Relaxed structures: InAsS4

In InAsS4, one In atom in 5 was replaced by Zn, Ga or Cd. All runs used one cell of 30 atoms, in which the atoms and the lattice relaxed.

Zn substituting for In in InAsS4 (I-4), 1 in 5, spin-polarized, relaxed in r2SCAN (VASP):
{"group": "I-4", "cell": {"a": 12.806, "c": 9.385}, "sites": [["As", "2c", 0, 0.5, 0.25], ["As", "8g", 0.0987, 0.8046, 0.7544], ["In", "8g", 0.1005, 0.2991, 0.5024], ["S", "8g", 0.0342, 0.6391, 0.1251], ["S", "8g", 0.0356, 0.1574, 0.8822], ["S", "8g", 0.0582, 0.135, 0.3732], ["S", "8g", 0.0652, 0.6639, 0.6311], ["S", "8g", 0.2328, 0.2406, 0.1268], ["Zn", "2a", 0, 0, 0]]}

Zn substituting for In in InAsS4 (I-4), 1 in 5, spin-polarized, relaxed in PBEsol (VASP):
{"group": "I-4", "cell": {"a": 12.487, "c": 9.368}, "sites": [["As", "2c", 0, 0.5, 0.25], ["As", "8g", 0.0993, 0.8048, 0.7547], ["In", "8g", 0.1003, 0.299, 0.5031], ["S", "8g", 0.0307, 0.6439, 0.1222], ["S", "8g", 0.0397, 0.1608, 0.8853], ["S", "8g", 0.0532, 0.1317, 0.3755], ["S", "8g", 0.0695, 0.6595, 0.6287], ["S", "8g", 0.2295, 0.2463, 0.1249], ["Zn", "2a", 0, 0, 0]]}

Ga substituting for In in InAsS4 (I-4), 1 in 5, relaxed in r2SCAN (VASP):
{"group": "I-4", "cell": {"a": 12.948, "c": 9.272}, "sites": [["As", "2c", 0, 0.5, 0.25], ["As", "8g", 0.1015, 0.8063, 0.7549], ["Ga", "2a", 0, 0, 0], ["In", "8g", 0.101, 0.2998, 0.5034], ["S", "8g", 0.0343, 0.1524, 0.8825], ["S", "8g", 0.0347, 0.6374, 0.1239], ["S", "8g", 0.0588, 0.1365, 0.3751], ["S", "8g", 0.0622, 0.6661, 0.6378], ["S", "8g", 0.2324, 0.2404, 0.1249]]}

Ga substituting for In in InAsS4 (I-4), 1 in 5, relaxed in PBEsol (VASP):
{"group": "I-4", "cell": {"a": 12.666, "c": 9.259}, "sites": [["As", "2c", 0, 0.5, 0.25], ["As", "8g", 0.1019, 0.8063, 0.7544], ["Ga", "2a", 0, 0, 0], ["In", "8g", 0.1008, 0.3, 0.5037], ["S", "8g", 0.0315, 0.6417, 0.1219], ["S", "8g", 0.0381, 0.1556, 0.8843], ["S", "8g", 0.0548, 0.133, 0.3782], ["S", "8g", 0.0659, 0.6616, 0.6352], ["S", "8g", 0.2296, 0.245, 0.1232]]}

Cd substituting for In in InAsS4 (I-4), 1 in 5, spin-polarized, relaxed in r2SCAN (VASP):
{"group": "I-4", "cell": {"a": 12.951, "c": 9.358}, "sites": [["As", "2c", 0, 0.5, 0.25], ["As", "8g", 0.0982, 0.7977, 0.7497], ["Cd", "2a", 0, 0, 0], ["In", "8g", 0.0993, 0.2989, 0.4989], ["S", "8g", 0.0354, 0.6381, 0.127], ["S", "8g", 0.037, 0.1712, 0.8754], ["S", "8g", 0.0633, 0.1337, 0.3724], ["S", "8g", 0.0671, 0.661, 0.6202], ["S", "8g", 0.2367, 0.2379, 0.1285]]}

Cd substituting for In in InAsS4 (I-4), 1 in 5, spin-polarized, relaxed in PBEsol (VASP):
{"group": "I-4", "cell": {"a": 12.631, "c": 9.315}, "sites": [["As", "2c", 0, 0.5, 0.25], ["As", "8g", 0.0976, 0.7982, 0.7505], ["Cd", "2a", 0, 0, 0], ["In", "8g", 0.0999, 0.2989, 0.499], ["S", "8g", 0.0306, 0.6429, 0.1233], ["S", "8g", 0.0422, 0.1742, 0.8787], ["S", "8g", 0.0584, 0.1297, 0.3752], ["S", "8g", 0.0704, 0.6568, 0.6181], ["S", "8g", 0.2322, 0.2426, 0.1258]]}
